Relaxed structures: ErNi2Ge2

Films of ErNi2Ge2 with (100) faces were cut to different thicknesses. Each has the bulk's composition, and bare surfaces. The in-plane lattice was held at the bulk's, and all atoms relaxed.

ErNi2Ge2 (I4/mmm), spin-polarized, relaxed in PBEsol:
{"group": "I4/mmm", "cell": {"a": 3.995, "c": 9.799}, "sites": [["Er", "2a", 0, 0, 0], ["Ge", "4e", 0, 0, 0.3714], ["Ni", "4d", 0, 0.5, 0.25]]}

The (100) surface of ErNi2Ge2 (I4/mmm), 4.0 Å film, spin-polarized, relaxed in PBEsol:
10
Lattice="9.7987 0 0 0 3.9953 0 0 0 14.9974" pbc="T T F"
Ge 1.371 1.998 6.183
Ge 8.427 1.998 6.183
Ni 2.36 0 6.771
Ni 7.439 0 6.771
Er 4.899 1.998 6.921
Er 0 0 8.076
Ni 2.539 1.998 8.226
Ni 7.259 1.998 8.226
Ge 3.528 0 8.814
Ge 6.271 0 8.814
